Relaxed structures: HfWTe8

Biaxial strain was applied to HfWTe8 in the (001) plane. Positive strain is tensile. The atoms and the rest of the lattice relaxed, so that the only stress is the imposed one.

HfWTe8 (P422), relaxed in PBE (VASP):
{"group": "P422", "cell": {"a": 6.606, "c": 7.012}, "sites": [["Hf", "1a", 0, 0, 0], ["Te", "8p", 0.1407, 0.3225, 0.2625], ["W", "1b", 0, 0, 0.5]]}

HfWTe8 (P422), -0.75% biaxial strain in the (001) plane, relaxed in PBE (VASP):
{"group": "P422", "cell": {"a": 6.556, "c": 7.025}, "sites": [["Hf", "1a", 0, 0, 0], ["Te", "8p", 0.1428, 0.3236, 0.2625], ["W", "1b", 0, 0, 0.5]]}

HfWTe8 (P422), -1.5% biaxial strain in the (001) plane, relaxed in PBE (VASP):
{"group": "P422", "cell": {"a": 6.507, "c": 7.036}, "sites": [["Hf", "1a", 0, 0, 0], ["Te", "8p", 0.1449, 0.3245, 0.2626], ["W", "1b", 0, 0, 0.5]]}

HfWTe8 (P422), -2.25% biaxial strain in the (001) plane, relaxed in PBE (VASP):
{"group": "P422", "cell": {"a": 6.457, "c": 7.05}, "sites": [["Hf", "1a", 0, 0, 0], ["Te", "8p", 0.147, 0.3254, 0.2627], ["W", "1b", 0, 0, 0.5]]}

HfWTe8 (P422), -2.25% biaxial strain in the (001) plane, other dimensions held, relaxed in PBE (VASP):
{"group": "P422", "cell": {"a": 6.457, "c": 7.013}, "sites": [["Hf", "1a", 0, 0, 0], ["Te", "8p", 0.1472, 0.326, 0.2625], ["W", "1b", 0, 0, 0.5]]}
